Computed properties of LaNaOS (P4/nmm)

LaNaOS was modelled from LaAgOS (P4/nmm) by replacing Ag by Na.

The geometry is from PBEsol (Quantum ESPRESSO, 50 Ry cutoff) under symmetry constraints. Single-point runs followed with G0W0@PBE (VASP). Values from the machine-learned potential MACE-MPA-0 follow a separate relaxation.

Computing times, on virtual CPUs of a shared server
Method | k-points | One run
PBEsol (Quantum ESPRESSO) | 6×6×3 | 3.3 min on 2 CPUs
G0W0@PBE (VASP) | 3×3×1 | not given
MACE-MPA-0 | n/a | under 1 s on 1 CPU
One run is the wall time to compute the 8-atom cell from scratch, at fixed geometry with those k-points, plus any analysis of its bands, orbitals and charges, which differs between methods.

The G0W0@PBE gap is rough, as its k-mesh is coarse. The formation energy's elemental references include the S8 molecule.

The crystal is tetragonal (P4/nmm). Its primitive cell in extended XYZ format, in Å:
8
Lattice="4.0731 0 0 0 4.0731 0 0 0 9.336" pbc="T T T"
O 0 0 0
O 2.037 2.037 0
S 0 2.037 2.854
S 2.037 0 6.482
Na 2.037 2.037 4.668
Na 0 0 4.668
La 0 2.037 8.136
La 2.037 0 1.2

La has 4 O at 2.36 Å.

Property | Method and value
Band gap (eV) | PBEsol gives 3.14, G0W0@PBE gives 4.55
Formation energy (eV/atom) | PBEsol gives −2.343, MACE-MPA-0 gives −2.359
Volume per atom (Å³) | PBEsol gives 19.36, MACE-MPA-0 gives 19.98
Bulk modulus (GPa) | MACE-MPA-0 gives 60
Harmonic-mean electron mass (m_e) | PBEsol gives 0.463
Harmonic-mean hole mass (m_e) | PBEsol gives 0.75
Highest TO phonon at Γ (cm⁻¹) | PBEsol gives 478, MACE-MPA-0 gives 484

In PBEsol the gap is direct; the valence edge is mainly S p. LDA+U in the program GPAW has no result, as it didn't converge within the allowed steps. SCAN in the program GPAW has no result, as it didn't converge within the allowed steps.

At 0 K, PBEsol finds no imaginary vibration at the zone centre.